Relaxed structures: SiGe

The amount of Ga in strained SiGe was varied, by putting it in place of one Si atom (next to 1 Ge and 3 Si) in cells of 32, 16 and 8 atoms. In each cell the atoms and the lattice normal to the strained plane relaxed.

SiGe (P21/m), under -1.2% of biaxial strain in the (001) plane ({110} on the underlying cubic axes), relaxed in LDA (CP2K):
{"group": "P2_1/m", "cell": {"a": 5.532, "b": 3.925, "c": 7.725, "beta": 90.04}, "sites": [["Ge", "2e", 0.1282, 0.25, 0.4984], ["Ge", "2e", 0.3811, 0.25, 0.7555], ["Si", "2e", 0.1199, 0.25, 0.0016], ["Si", "2e", 0.3711, 0.25, 0.245]]}

Ga substituting for Si (next to 1 Ge and 3 Si) in SiGe (P21/m), under -1.2% of biaxial strain in the (001) plane ({110} on the underlying cubic axes), 6.25% Ga, relaxed in PBE (GPAW):
32
Lattice="-7.851 -5.5317 -0.0017 7.851 -5.5317 -0.0017 0 5.5245 8.0177" pbc="T T T"
Si -4.888 -4.878 0.013
Si -0.981 -4.865 0.016
Si 2.926 -4.878 0.013
Ga 6.87 -4.878 0.022
Si -0.981 -3.495 1.935
Ge -2.958 -2.105 1.942
Ge 0.996 -2.105 1.942
Ge -2.94 -7.623 1.96
Ge 0.978 -7.623 1.96
Si -4.916 -3.509 1.95
Si 2.954 -3.509 1.95
Si 6.87 -3.481 1.986
Ge 0.981 -6.26 4.031
Ge -4.907 -4.8 3.988
Ge -0.981 -4.778 3.981
Ge 2.944 -4.8 3.988
Ge -2.944 -0.731 4.015
Ge 0.981 -0.731 4.015
Ge 4.907 -0.728 4.032
Ge -0.981 0.75 4.01
Si -2.935 -2.033 6.05
Si 0.972 -2.033 6.05
Ge -0.981 -3.434 6.051
Ge 2.932 -3.447 6.061
Si -6.853 -2.044 6.068
Si 4.89 -2.044 6.068
Ge -0.981 2.102 6.086
Ge 2.956 2.085 6.063
Si -6.825 -0.693 7.995
Si -2.929 -0.679 7.996
Si 0.966 -0.679 7.996
Si 4.863 -0.693 7.995

Ga substituting for Si (next to 1 Ge and 3 Si) in SiGe (P21/m), under -1.2% of biaxial strain in the (001) plane ({110} on the underlying cubic axes), 6.25% Ga, relaxed in LDA (CP2K):
32
Lattice="-7.851 -5.5317 -0.0027 7.851 -5.5317 -0.0027 0 5.5261 7.733" pbc="T T T"
Si -4.894 -4.884 0.007
Si -0.981 -4.872 0.01
Si 2.931 -4.884 0.007
Ga 6.87 -4.892 0.015
Si -0.981 -8.994 1.901
Ge 0.976 -7.634 1.899
Si -4.915 -3.486 1.891
Si -0.981 -3.471 1.879
Si 2.953 -3.486 1.891
Ge -2.958 -2.113 1.883
Ge 0.996 -2.113 1.883
Ge 4.912 -2.103 1.901
Ge -4.907 -4.825 3.849
Ge -0.981 -4.806 3.848
Ge 2.944 -4.825 3.849
Ge 0.981 -6.236 3.883
Ge -2.944 -0.706 3.869
Ge 0.981 -0.706 3.869
Ge 4.907 -0.704 3.886
Ge -0.981 0.724 3.859
Ge -4.897 -3.435 5.834
Ge -0.981 -3.422 5.837
Ge 2.935 -3.435 5.834
Si -2.934 -2.056 5.825
Si 0.971 -2.056 5.825
Si 4.892 -2.063 5.843
Si 0.996 3.468 5.845
Ge -0.981 2.111 5.853
Si -6.842 -0.676 7.716
Si -2.932 -0.67 7.717
Si 0.97 -0.67 7.717
Si 4.879 -0.676 7.716

Ga substituting for Si (next to 1 Ge and 3 Si) in SiGe (P21/m), under -1.2% of biaxial strain in the (001) plane ({110} on the underlying cubic axes), 12.5% Ga, relaxed in PBE (GPAW):
16
Lattice="-3.9255 -5.5317 -0.0002 -3.9255 5.5317 0.0002 3.9255 0.0095 -8.0617" pbc="T T T"
Si -0.981 0.661 -8.047
Ga 2.944 0.669 -8.042
Ge -2.93 -2.086 -6.096
Ge 0.967 -2.087 -6.096
Si -0.981 2.049 -6.129
Si -0.981 -3.495 -6.038
Ge -0.981 0.76 -4.088
Ge -2.943 -0.714 -4.014
Ge 0.98 -0.714 -4.014
Ge -4.907 0.76 -4.003
Si -2.963 -2.03 -1.976
Ge -0.981 2.081 -2.003
Si -2.925 3.502 -1.975
Ge -4.907 2.114 -1.929
Si -6.831 -0.697 -0.022
Si -2.983 -0.697 -0.022

Ga substituting for Si (next to 1 Ge and 3 Si) in SiGe (P21/m), under -1.2% of biaxial strain in the (001) plane ({110} on the underlying cubic axes), 12.5% Ga, relaxed in LDA (CP2K):
16
Lattice="-3.9255 -5.5317 -0.0014 -3.9255 5.5317 0.0014 3.9255 0.0075 -7.7349" pbc="T T T"
Si -0.981 0.643 -7.725
Ga 2.944 0.648 -7.72
Si -0.981 2.071 -5.865
Si -0.981 -3.471 -5.811
Ge -2.928 -2.101 -5.84
Ge 0.966 -2.101 -5.84
Ge -2.944 -0.691 -3.855
Ge 0.981 -0.691 -3.855
Ge -4.907 0.73 -3.854
Ge -0.981 0.729 -3.905
Si -2.964 -2.055 -1.901
Ge -4.907 2.123 -1.866
Ge -0.981 2.1 -1.914
Si -2.924 3.476 -1.9
Si -6.849 -0.675 -0.015
Si -2.964 -0.675 -0.015

Ga substituting for Si (next to 1 Ge and 3 Si) in SiGe (P21/m), under -1.2% of biaxial strain in the (001) plane ({110} on the underlying cubic axes), 25% Ga, relaxed in PBE (GPAW):
8
Lattice="3.9255 0 0 0 -5.5317 -0.0023 0 0.0066 -8.1762" pbc="T T T"
Ga 2.944 -4.834 -8.156
Ge 0.981 -2.085 -6.158
Si 2.944 -3.485 -6.139
Ge 2.944 -4.752 -4.101
Ge 0.981 -0.694 -4.074
Ge 2.944 -3.435 -2.016
Si 0.981 -2.031 -2.037
Si 0.981 -0.785 -0.032

Ga substituting for Si (next to 1 Ge and 3 Si) in SiGe (P21/m), under -1.2% of biaxial strain in the (001) plane ({110} on the underlying cubic axes), 25% Ga, relaxed in LDA (CP2K):
8
Lattice="3.9255 0 0 0 -5.5317 -0.0027 0 0.0055 -7.759" pbc="T T T"
Ga 2.944 -4.883 -7.747
Si 2.944 -3.451 -5.84
Ge 0.981 -2.103 -5.842
Ge 2.944 -4.803 -3.893
Ge 0.981 -0.671 -3.869
Ge 2.944 -3.41 -1.909
Si 0.981 -2.06 -1.929
Si 0.981 -0.725 -0.019
